Relaxed structures: Mn3Fe4

In Mn3Fe4, one Fe atom in 20 (site 2 of 2) was replaced by Al, Ni or Pt. All runs used one cell of 35 atoms, in which the atoms and the lattice relaxed.

Mn3Fe4 (R3), spin-polarized, relaxed in HSE06 (doubtful):
{"group": "R3", "cell": {"a": 11.58, "c": 2.625}, "sites": [["Fe", "3a", 0, 0, 0.3363], ["Fe", "9b", 0.1357, 0.4269, 0.0378], ["Mn", "9b", 0.0415, 0.8182, 0.85]]}

Mn3Fe4 (R3), spin-polarized, relaxed in HISS (doubtful):
{"group": "R3", "cell": {"a": 11.715, "c": 2.665}, "sites": [["Fe", "3a", 0, 0, 0.3426], ["Fe", "9b", 0.1351, 0.4292, 0.035], ["Mn", "9b", 0.0372, 0.8161, 0.8508]]}

Al substituting for Fe (site 2 of 2) in Mn3Fe4 (R3), 1 in 20, spin-polarized, relaxed in r2SCAN (doubtful):
{"group": "R3", "cell": {"a": 11.06, "c": 12.569}, "sites": [["Al", "3a", 0, 0, 0.8457], ["Fe", "3a", 0, 0, 0.049], ["Fe", "3a", 0, 0, 0.2406], ["Fe", "3a", 0, 0, 0.4458], ["Fe", "3a", 0, 0, 0.6371], ["Fe", "9b", 0.0428, 0.8041, 0.0902], ["Fe", "9b", 0.0436, 0.8046, 0.6882], ["Fe", "9b", 0.046, 0.8024, 0.492], ["Fe", "9b", 0.048, 0.8006, 0.8909], ["Fe", "9b", 0.0485, 0.808, 0.2894], ["Mn", "9b", 0.1433, 0.435, 0.4291], ["Mn", "9b", 0.1466, 0.4354, 0.8308], ["Mn", "9b", 0.1498, 0.4414, 0.2291], ["Mn", "9b", 0.1499, 0.4311, 0.0268], ["Mn", "9b", 0.1529, 0.4367, 0.6276]]}

Al substituting for Fe (site 2 of 2) in Mn3Fe4 (R3), 1 in 20, spin-polarized, relaxed in PBEsol (doubtful):
{"group": "R3", "cell": {"a": 10.444, "c": 11.966}, "sites": [["Al", "3a", 0, 0, 0.8308], ["Fe", "3a", 0, 0, 0.0342], ["Fe", "3a", 0, 0, 0.2314], ["Fe", "3a", 0, 0, 0.4303], ["Fe", "3a", 0, 0, 0.6281], ["Fe", "9b", 0.046, 0.8089, 0.4957], ["Fe", "9b", 0.0476, 0.8096, 0.0951], ["Fe", "9b", 0.0477, 0.8107, 0.6957], ["Fe", "9b", 0.0479, 0.806, 0.8953], ["Fe", "9b", 0.0488, 0.8104, 0.2952], ["Mn", "9b", 0.1337, 0.4197, 0.4255], ["Mn", "9b", 0.1405, 0.4272, 0.8302], ["Mn", "9b", 0.1406, 0.4269, 0.0277], ["Mn", "9b", 0.1416, 0.4289, 0.2274], ["Mn", "9b", 0.1425, 0.431, 0.6273]]}

Al substituting for Fe (site 2 of 2) in Mn3Fe4 (R3), 1 in 20, spin-polarized, relaxed in HSE06 (doubtful):
{"group": "R3", "cell": {"a": 11.589, "c": 13.194}, "sites": [["Al", "3a", 0, 0, 0.8617], ["Fe", "3a", 0, 0, 0.0708], ["Fe", "3a", 0, 0, 0.267], ["Fe", "3a", 0, 0, 0.4683], ["Fe", "3a", 0, 0, 0.6623], ["Fe", "9b", 0.0407, 0.7987, 0.8748], ["Fe", "9b", 0.0424, 0.8031, 0.0766], ["Fe", "9b", 0.0437, 0.8025, 0.4743], ["Fe", "9b", 0.0439, 0.8036, 0.6743], ["Fe", "9b", 0.0443, 0.8049, 0.2754], ["Mn", "9b", 0.1499, 0.4416, 0.4344], ["Mn", "9b", 0.1501, 0.4428, 0.2356], ["Mn", "9b", 0.151, 0.4458, 0.637], ["Mn", "9b", 0.1521, 0.4412, 0.8374], ["Mn", "9b", 0.1528, 0.4441, 0.037]]}

Ni substituting for Fe (site 2 of 2) in Mn3Fe4 (R3), 1 in 20, spin-polarized, relaxed in r2SCAN (doubtful):
{"group": "R3", "cell": {"a": 11.046, "c": 12.723}, "sites": [["Fe", "3a", 0, 0, 0.047], ["Fe", "3a", 0, 0, 0.241], ["Fe", "3a", 0, 0, 0.4392], ["Fe", "3a", 0, 0, 0.6382], ["Fe", "9b", 0.0427, 0.8026, 0.0916], ["Fe", "9b", 0.0435, 0.8036, 0.6852], ["Fe", "9b", 0.0445, 0.8068, 0.2905], ["Fe", "9b", 0.0455, 0.8055, 0.8864], ["Fe", "9b", 0.0476, 0.8045, 0.4917], ["Mn", "9b", 0.1399, 0.4296, 0.0306], ["Mn", "9b", 0.1468, 0.4358, 0.6315], ["Mn", "9b", 0.1491, 0.4391, 0.4301], ["Mn", "9b", 0.1494, 0.4395, 0.835], ["Mn", "9b", 0.1501, 0.437, 0.2267], ["Ni", "3a", 0, 0, 0.8367]]}

Ni substituting for Fe (site 2 of 2) in Mn3Fe4 (R3), 1 in 20, spin-polarized, relaxed in PBEsol (doubtful):
{"group": "R3", "cell": {"a": 10.439, "c": 11.933}, "sites": [["Fe", "3a", 0, 0, 0.0349], ["Fe", "3a", 0, 0, 0.2322], ["Fe", "3a", 0, 0, 0.431], ["Fe", "3a", 0, 0, 0.6315], ["Fe", "9b", 0.0442, 0.8083, 0.4963], ["Fe", "9b", 0.0471, 0.8076, 0.8941], ["Fe", "9b", 0.0472, 0.8093, 0.0944], ["Fe", "9b", 0.0488, 0.8111, 0.695], ["Fe", "9b", 0.0505, 0.8108, 0.2951], ["Mn", "9b", 0.1373, 0.4234, 0.4255], ["Mn", "9b", 0.1391, 0.4284, 0.2257], ["Mn", "9b", 0.1417, 0.4288, 0.8308], ["Mn", "9b", 0.142, 0.4274, 0.0272], ["Mn", "9b", 0.1427, 0.4321, 0.6279], ["Ni", "3a", 0, 0, 0.8343]]}

Ni substituting for Fe (site 2 of 2) in Mn3Fe4 (R3), 1 in 20, spin-polarized, relaxed in HSE06 (doubtful):
{"group": "R3", "cell": {"a": 11.53, "c": 13.158}, "sites": [["Fe", "3a", 0, 0, 0.0595], ["Fe", "3a", 0, 0, 0.2627], ["Fe", "3a", 0, 0, 0.4633], ["Fe", "3a", 0, 0, 0.6603], ["Fe", "9b", 0.043, 0.8032, 0.0797], ["Fe", "9b", 0.0446, 0.8036, 0.2783], ["Fe", "9b", 0.0447, 0.8055, 0.6776], ["Fe", "9b", 0.0451, 0.8061, 0.879], ["Fe", "9b", 0.0453, 0.8029, 0.4765], ["Mn", "9b", 0.1515, 0.4424, 0.2354], ["Mn", "9b", 0.1516, 0.4438, 0.4356], ["Mn", "9b", 0.1517, 0.4422, 0.0359], ["Mn", "9b", 0.1523, 0.4425, 0.836], ["Mn", "9b", 0.1523, 0.444, 0.6361], ["Ni", "3a", 0, 0, 0.8436]]}

Ni substituting for Fe (site 2 of 2) in Mn3Fe4 (R3), 1 in 20, spin-polarized, relaxed in HISS (doubtful):
{"group": "R3", "cell": {"a": 11.655, "c": 13.33}, "sites": [["Fe", "3a", 0, 0, 0.0604], ["Fe", "3a", 0, 0, 0.2618], ["Fe", "3a", 0, 0, 0.4632], ["Fe", "3a", 0, 0, 0.6594], ["Fe", "9b", 0.0408, 0.7997, 0.2773], ["Fe", "9b", 0.0418, 0.805, 0.0817], ["Fe", "9b", 0.0442, 0.8069, 0.8784], ["Fe", "9b", 0.0449, 0.8077, 0.6787], ["Fe", "9b", 0.0451, 0.8053, 0.4771], ["Mn", "9b", 0.1495, 0.4422, 0.0364], ["Mn", "9b", 0.1501, 0.4398, 0.8345], ["Mn", "9b", 0.1527, 0.4441, 0.6348], ["Mn", "9b", 0.153, 0.4421, 0.2359], ["Mn", "9b", 0.1532, 0.4462, 0.4355], ["Ni", "3a", 0, 0, 0.8442]]}

Pt substituting for Fe (site 2 of 2) in Mn3Fe4 (R3), 1 in 20, spin-polarized, relaxed in r2SCAN (doubtful):
{"group": "R3", "cell": {"a": 11.026, "c": 12.731}, "sites": [["Fe", "3a", 0, 0, 0.049], ["Fe", "3a", 0, 0, 0.241], ["Fe", "3a", 0, 0, 0.4409], ["Fe", "3a", 0, 0, 0.6344], ["Fe", "9b", 0.042, 0.804, 0.091], ["Fe", "9b", 0.0427, 0.805, 0.4915], ["Fe", "9b", 0.0447, 0.8024, 0.691], ["Fe", "9b", 0.0468, 0.8063, 0.2911], ["Fe", "9b", 0.047, 0.8001, 0.8874], ["Mn", "9b", 0.1405, 0.4266, 0.4254], ["Mn", "9b", 0.1416, 0.4348, 0.2322], ["Mn", "9b", 0.1455, 0.4388, 0.8342], ["Mn", "9b", 0.1476, 0.4321, 0.0261], ["Mn", "9b", 0.1484, 0.4361, 0.6302], ["Pt", "3a", 0, 0, 0.834]]}

Pt substituting for Fe (site 2 of 2) in Mn3Fe4 (R3), 1 in 20, spin-polarized, relaxed in PBEsol (doubtful):
{"group": "R3", "cell": {"a": 10.49, "c": 12.012}, "sites": [["Fe", "3a", 0, 0, 0.0409], ["Fe", "3a", 0, 0, 0.2342], ["Fe", "3a", 0, 0, 0.4298], ["Fe", "3a", 0, 0, 0.625], ["Fe", "9b", 0.0438, 0.8088, 0.4971], ["Fe", "9b", 0.0468, 0.8079, 0.0954], ["Fe", "9b", 0.0476, 0.801, 0.8972], ["Fe", "9b", 0.049, 0.812, 0.696], ["Fe", "9b", 0.0541, 0.8135, 0.2959], ["Mn", "9b", 0.1313, 0.4153, 0.4209], ["Mn", "9b", 0.1374, 0.4276, 0.2233], ["Mn", "9b", 0.1416, 0.432, 0.6286], ["Mn", "9b", 0.143, 0.4314, 0.8317], ["Mn", "9b", 0.146, 0.4273, 0.0264], ["Pt", "3a", 0, 0, 0.8327]]}

Pt substituting for Fe (site 2 of 2) in Mn3Fe4 (R3), 1 in 20, spin-polarized, relaxed in HSE06 (doubtful):
{"group": "R3", "cell": {"a": 11.574, "c": 13.188}, "sites": [["Fe", "3a", 0, 0, 0.0629], ["Fe", "3a", 0, 0, 0.2639], ["Fe", "3a", 0, 0, 0.4617], ["Fe", "3a", 0, 0, 0.6561], ["Fe", "9b", 0.0419, 0.8016, 0.0818], ["Fe", "9b", 0.0451, 0.8046, 0.4772], ["Fe", "9b", 0.0454, 0.8061, 0.6776], ["Fe", "9b", 0.0467, 0.8001, 0.8808], ["Fe", "9b", 0.0481, 0.8068, 0.2791], ["Mn", "9b", 0.1461, 0.4379, 0.4328], ["Mn", "9b", 0.1506, 0.4428, 0.2339], ["Mn", "9b", 0.1526, 0.4441, 0.836], ["Mn", "9b", 0.1541, 0.4458, 0.6352], ["Mn", "9b", 0.1543, 0.4408, 0.0352], ["Pt", "3a", 0, 0, 0.8469]]}

Pt substituting for Fe (site 2 of 2) in Mn3Fe4 (R3), 1 in 20, spin-polarized, relaxed in HISS (doubtful):
{"group": "R3", "cell": {"a": 11.702, "c": 13.365}, "sites": [["Fe", "3a", 0, 0, 0.0623], ["Fe", "3a", 0, 0, 0.2624], ["Fe", "3a", 0, 0, 0.4605], ["Fe", "3a", 0, 0, 0.6554], ["Fe", "9b", 0.04, 0.8022, 0.0838], ["Fe", "9b", 0.044, 0.8076, 0.6793], ["Fe", "9b", 0.0447, 0.8062, 0.4777], ["Fe", "9b", 0.0448, 0.8034, 0.2786], ["Fe", "9b", 0.0456, 0.8014, 0.88], ["Mn", "9b", 0.1475, 0.4407, 0.4332], ["Mn", "9b", 0.1508, 0.4424, 0.8342], ["Mn", "9b", 0.1514, 0.4405, 0.0353], ["Mn", "9b", 0.1519, 0.4425, 0.2344], ["Mn", "9b", 0.1542, 0.4458, 0.6337], ["Pt", "3a", 0, 0, 0.8487]]}
